Relaxed structures: V3Si

The amount of Ta in strained V3Si was varied, by putting it in place of one V atom (next to 4 Si and 10 V) in cells of 32, 16 and 8 atoms. In each cell the atoms and the lattice normal to the strained plane relaxed.

V3Si (P42/mmc), under +1.5% of biaxial strain in the (001) plane, relaxed in PBEsol (our DFT code):
{"group": "P4_2/mmc", "cell": {"a": 4.721, "c": 4.576}, "sites": [["Si", "2c", 0, 0.5, 0], ["V", "2e", 0, 0, 0.25], ["V", "4k", 0.2565, 0.5, 0.5]]}

V3Si (P42/mmc), under +1.5% of biaxial strain in the (001) plane, relaxed in LDA (VASP):
{"group": "P4_2/mmc", "cell": {"a": 4.721, "c": 4.509}, "sites": [["Si", "2c", 0, 0.5, 0], ["V", "2e", 0, 0, 0.25], ["V", "4k", 0.2589, 0.5, 0.5]]}

Ta substituting for V (next to 4 Si and 10 V) in V3Si (P42/mmc), under +1.5% of biaxial strain in the (001) plane, 4.17% Ta, relaxed in PBEsol (our DFT code):
{"group": "Imm2", "cell": {"a": 9.23, "b": 9.442, "c": 9.442}, "sites": [["Si", "4c", 0.2454, 0, 0.2523], ["Si", "4c", 0.2485, 0, 0.7494], ["Si", "4d", 0, 0.2466, 0.498], ["Si", "4d", 0, 0.2483, 0.0005], ["Ta", "2b", 0, 0.5, 0.6242], ["V", "2a", 0, 0, 0.1222], ["V", "2a", 0, 0, 0.3779], ["V", "2a", 0, 0, 0.6223], ["V", "2a", 0, 0, 0.8775], ["V", "2b", 0, 0.5, 0.1216], ["V", "2b", 0, 0.5, 0.3676], ["V", "2b", 0, 0.5, 0.8868], ["V", "8e", 0.1258, 0.2486, 0.751], ["V", "8e", 0.126, 0.2498, 0.249], ["V", "8e", 0.2484, 0.1224, 0.999], ["V", "8e", 0.2499, 0.1231, 0.5008]]}

Ta substituting for V (next to 4 Si and 10 V) in V3Si (P42/mmc), under +1.5% of biaxial strain in the (001) plane, 4.17% Ta, relaxed in r2SCAN (our DFT code):
{"group": "Imm2", "cell": {"a": 9.343, "b": 9.442, "c": 9.442}, "sites": [["Si", "4c", 0.2459, 0, 0.2522], ["Si", "4c", 0.248, 0, 0.7491], ["Si", "4d", 0, 0.2465, 0.4979], ["Si", "4d", 0, 0.2478, 0.0009], ["Ta", "2b", 0, 0.5, 0.6246], ["V", "2a", 0, 0, 0.1241], ["V", "2a", 0, 0, 0.3764], ["V", "2a", 0, 0, 0.6233], ["V", "2a", 0, 0, 0.8762], ["V", "2b", 0, 0.5, 0.1233], ["V", "2b", 0, 0.5, 0.3654], ["V", "2b", 0, 0.5, 0.8867], ["V", "8e", 0.1251, 0.2486, 0.7511], ["V", "8e", 0.1261, 0.2499, 0.2491], ["V", "8e", 0.2484, 0.1238, 0.999], ["V", "8e", 0.25, 0.1249, 0.5008]]}

Ta substituting for V (next to 4 Si and 10 V) in V3Si (P42/mmc), under +1.5% of biaxial strain in the (001) plane, 8.33% Ta, relaxed in PBEsol (our DFT code):
{"group": "Fmm2", "cell": {"a": 9.321, "b": 9.442, "c": 9.442}, "sites": [["Si", "8c", 0, 0.248, 0.5017], ["Si", "8d", 0.2473, 0, 0.2482], ["Ta", "4a", 0, 0, 0.8756], ["V", "4a", 0, 0, 0.1317], ["V", "4a", 0, 0, 0.377], ["V", "4a", 0, 0, 0.6155], ["V", "16e", 0.1271, 0.2491, 0.2501], ["V", "16e", 0.249, 0.1247, 0.5]]}

Ta substituting for V (next to 4 Si and 10 V) in V3Si (P42/mmc), under +1.5% of biaxial strain in the (001) plane, 8.33% Ta, relaxed in r2SCAN (our DFT code) (doubtful):
{"group": "Fmm2", "cell": {"a": 9.442, "b": 9.442, "c": 9.442}, "sites": [["Si", "8c", 0, 0.2479, 0.2487], ["Si", "8d", 0.248, 0, 0.5014], ["Ta", "4a", 0, 0, 0.875], ["V", "4a", 0, 0, 0.1338], ["V", "4a", 0, 0, 0.3751], ["V", "4a", 0, 0, 0.6161], ["V", "16e", 0.1263, 0.249, 0.5001], ["V", "16e", 0.249, 0.1262, 0.2499]]}

Ta substituting for V (next to 4 Si and 10 V) in V3Si (P42/mmc), under +1.5% of biaxial strain in the (001) plane, 16.7% Ta, relaxed in PBEsol (our DFT code):
8
Lattice="0 0 4.7416 -4.7211 0 0 0 -4.7211 0" pbc="T T T"
V -2.357 -3.502 0
V -2.357 -1.219 0
Si -4.684 0 0
V -0.003 -2.361 1.155
Si -2.399 -2.361 2.371
V -3.543 0 2.371
Ta -1.177 0 2.371
V -0.003 -2.361 3.586

Ta substituting for V (next to 4 Si and 10 V) in V3Si (P42/mmc), under +1.5% of biaxial strain in the (001) plane, 16.7% Ta, relaxed in LDA (VASP):
8
Lattice="0 0 4.677 -4.7211 0 0 0 -4.7211 0" pbc="T T T"
V -2.357 -3.51 0
V -2.357 -1.211 0
Si -4.673 0 0
V -0.005 -2.361 1.124
Si -2.404 -2.361 2.339
V -3.536 0 2.339
Ta -1.187 0 2.339
V -0.005 -2.361 3.553

Ta substituting for V (next to 4 Si and 10 V) in V3Si (P42/mmc), under +1.5% of biaxial strain in the (001) plane, 16.7% Ta, relaxed in r2SCAN (our DFT code):
8
Lattice="0 0 4.7944 -4.7211 0 0 0 -4.7211 0" pbc="T T T"
V -2.359 -3.5 0
V -2.359 -1.221 0
Si -4.694 0 0
V 0 -2.361 1.173
Si -2.392 -2.361 2.397
V -3.549 0 2.397
Ta -1.17 0 2.397
V 0 -2.361 3.622

Ta substituting for V (next to 4 Si and 10 V) in V3Si (P42/mmc), under +1.5% of biaxial strain in the (001) plane, 16.7% Ta, relaxed in PBE (CP2K):
8
Lattice="0 0 4.8321 -4.7211 0 0 0 -4.7211 0" pbc="T T T"
V -2.358 -3.499 0
V -2.358 -1.222 0
Si -4.694 0 0
V -0.001 -2.361 1.189
Si -2.396 -2.361 2.416
V -3.549 0 2.416
Ta -1.168 0 2.416
V -0.001 -2.361 3.643
